Relaxed structures: TbAs

A uniaxial stress strained TbAs along [110]. Positive strain is tensile. The atoms and the rest of the lattice relaxed, so that the only stress is the imposed one.

TbAs (Fm-3m), spin-polarized, relaxed in r2SCAN (VASP):
{"group": "Fm-3m", "cell": {"a": 5.849}, "sites": [["As", "4a", 0, 0, 0], ["Tb", "4b", 0, 0, 0.5]]}

TbAs (Fm-3m), -0.5% uniaxial strain along [110], spin-polarized, relaxed in PBEsol (VASP):
{"group": "Immm", "cell": {"a": 4.052, "b": 4.083, "c": 5.76}, "sites": [["As", "2a", 0, 0, 0], ["Tb", "2c", 0, 0, 0.5]]}

TbAs (Fm-3m), +0.5% uniaxial strain along [110], spin-polarized, relaxed in PBEsol (VASP):
{"group": "Immm", "cell": {"a": 4.063, "b": 4.093, "c": 5.758}, "sites": [["As", "2a", 0, 0, 0], ["Tb", "2c", 0, 0, 0.5]]}

TbAs (Fm-3m), +0.5% uniaxial strain along [110], spin-polarized, relaxed in r2SCAN (VASP):
{"group": "Immm", "cell": {"a": 4.132, "b": 4.143, "c": 5.848}, "sites": [["As", "2a", 0, 0, 0], ["Tb", "2c", 0, 0, 0.5]]}

TbAs (Fm-3m), +1% uniaxial strain along [110], spin-polarized, relaxed in PBEsol (VASP):
{"group": "Immm", "cell": {"a": 4.053, "b": 4.113, "c": 5.757}, "sites": [["As", "2a", 0, 0, 0], ["Tb", "2c", 0, 0, 0.5]]}

TbAs (Fm-3m), +1% uniaxial strain along [110], spin-polarized, relaxed in r2SCAN (VASP):
{"group": "Immm", "cell": {"a": 4.124, "b": 4.164, "c": 5.845}, "sites": [["As", "2a", 0, 0, 0], ["Tb", "2c", 0, 0, 0.5]]}

TbAs (Fm-3m), +1% uniaxial strain along [110], other dimensions held, spin-polarized, relaxed in PBEsol (VASP):
{"group": "Immm", "cell": {"a": 4.073, "b": 4.113, "c": 5.759}, "sites": [["As", "2a", 0, 0, 0], ["Tb", "2c", 0, 0, 0.5]]}

TbAs (Fm-3m), +1% uniaxial strain along [110], other dimensions held, spin-polarized, relaxed in r2SCAN (VASP):
{"group": "Immm", "cell": {"a": 4.123, "b": 4.164, "c": 5.83}, "sites": [["As", "2a", 0, 0, 0], ["Tb", "2c", 0, 0, 0.5]]}
